Relaxed structures: BaCuZn2

Biaxial strain was applied to BaCuZn2 in the (100) plane. Positive strain is tensile. Indices refer to the conventional cell of the ordered crystal (Cmcm). The atoms and the rest of the lattice relaxed, so that the only stress is the imposed one.

BaCuZn2 (Cmcm), relaxed in PBEsol (VASP):
{"group": "Cmcm", "cell": {"a": 4.098, "b": 11.466, "c": 7.425}, "sites": [["Ba", "4c", 0, 0.0387, 0.75], ["Cu", "4c", 0, 0.2317, 0.25], ["Zn", "8f", 0, 0.31, 0.5648]]}

BaCuZn2 (Cmcm), +1% biaxial strain in the (100) plane, relaxed in r2SCAN (VASP):
{"group": "Cmcm", "cell": {"a": 4.092, "b": 11.875, "c": 7.581}, "sites": [["Ba", "4c", 0, 0.035, 0.75], ["Cu", "4c", 0, 0.2339, 0.25], ["Zn", "8f", 0, 0.3049, 0.5656]]}

BaCuZn2 (Cmcm), +1% biaxial strain in the (100) plane, relaxed in PBEsol (VASP):
{"group": "Cmcm", "cell": {"a": 4.065, "b": 11.579, "c": 7.5}, "sites": [["Ba", "4c", 0, 0.0377, 0.75], ["Cu", "4c", 0, 0.2328, 0.25], ["Zn", "8f", 0, 0.309, 0.5645]]}

BaCuZn2 (Cmcm), +2% biaxial strain in the (100) plane, relaxed in r2SCAN (VASP):
{"group": "Cmcm", "cell": {"a": 4.064, "b": 11.993, "c": 7.656}, "sites": [["Ba", "4c", 0, 0.0343, 0.75], ["Cu", "4c", 0, 0.2352, 0.25], ["Zn", "8f", 0, 0.304, 0.5654]]}

BaCuZn2 (Cmcm), +2% biaxial strain in the (100) plane, relaxed in PBEsol (VASP):
{"group": "Cmcm", "cell": {"a": 4.029, "b": 11.694, "c": 7.574}, "sites": [["Ba", "4c", 0, 0.0369, 0.75], ["Cu", "4c", 0, 0.2339, 0.25], ["Zn", "8f", 0, 0.3085, 0.5639]]}

BaCuZn2 (Cmcm), +3% biaxial strain in the (100) plane, relaxed in r2SCAN (VASP):
{"group": "Cmcm", "cell": {"a": 4.005, "b": 12.11, "c": 7.731}, "sites": [["Ba", "4c", 0, 0.034, 0.75], ["Cu", "4c", 0, 0.2361, 0.25], ["Zn", "8f", 0, 0.3053, 0.5643]]}

BaCuZn2 (Cmcm), +3% biaxial strain in the (100) plane, relaxed in PBEsol (VASP):
{"group": "Cmcm", "cell": {"a": 3.974, "b": 11.809, "c": 7.648}, "sites": [["Ba", "4c", 0, 0.0363, 0.75], ["Cu", "4c", 0, 0.2349, 0.25], ["Zn", "8f", 0, 0.3092, 0.5628]]}

BaCuZn2 (Cmcm), +3% biaxial strain in the (100) plane, other dimensions held, relaxed in r2SCAN (VASP):
{"group": "Cmcm", "cell": {"a": 4.12, "b": 12.11, "c": 7.731}, "sites": [["Ba", "4c", 0, 0.0333, 0.75], ["Cu", "4c", 0, 0.2367, 0.25], ["Zn", "8f", 0, 0.3009, 0.5665]]}

BaCuZn2 (Cmcm), +3% biaxial strain in the (100) plane, other dimensions held, relaxed in PBEsol (VASP):
{"group": "Cmcm", "cell": {"a": 4.098, "b": 11.809, "c": 7.648}, "sites": [["Ba", "4c", 0, 0.0365, 0.75], ["Cu", "4c", 0, 0.2348, 0.25], ["Zn", "8f", 0, 0.3054, 0.5653]]}
